Orthorhombic CoAl6 from first principles

The starting structure is that of Al (Fm-3m), with 1/7 of the Al replaced by Co in one ordered arrangement.

Method
VASP relaxed the cell in PBE, with PBE PAW potentials (Al, Co), a 450 eV cutoff, Gaussian smearing of 0.1 eV. A copy was also relaxed with the machine-learned potential PET-OMat-S.

Computing times, on virtual CPUs of a shared server
Method | k-points | One run
PBE (VASP) | 12×12×12 | 3.8 min on 1 CPU
r2SCAN (VASP) | 12×12×12 | 9.1 min on 2 CPUs
PET-OMat-S | n/a | under 1 s on 1 CPU
One run is the wall time to compute the 7-atom cell from scratch, at fixed geometry with those k-points, plus any analysis of its bands, orbitals and charges, which differs between methods.

The density of states is a broadened average over interpolated bands, and can be 20% or more from the value at the Fermi level itself. PBE: This metal's shear constants change too much with the k-mesh or smearing to give. The properties listed below are for a state with no moment on Co.

Structure
data_CoAl6
_symmetry_space_group_name_H-M 'Immm'
_symmetry_Int_Tables_number 71
_cell_length_a 2.818
_cell_length_b 3.764
_cell_length_c 19.667
_cell_angle_alpha 90
_cell_angle_beta 90
_cell_angle_gamma 90
loop_
_atom_site_label
_atom_site_fract_x
_atom_site_fract_y
_atom_site_fract_z
Al1 0 0 0.1347
Al2 0 0 0.2894
Al3 0 0 0.4367
Co1 0 0 0

Properties
Property | Method and value
Formation energy (eV/atom) | PBE gives −0.127, PET-OMat-S gives −0.108
Volume per atom (Å³) | PBE gives 14.90, PET-OMat-S gives 14.94
Bulk modulus (GPa) | PBE gives 100, PET-OMat-S gives 95
Density of states at E_F (states/eV per atom) | PBE gives 0.34
Highest phonon at Γ (cm⁻¹) | PBE gives 415, PET-OMat-S gives 400

It has no band gap in PBE.

Stability
At 0 K, PBE finds no imaginary vibration at the zone centre.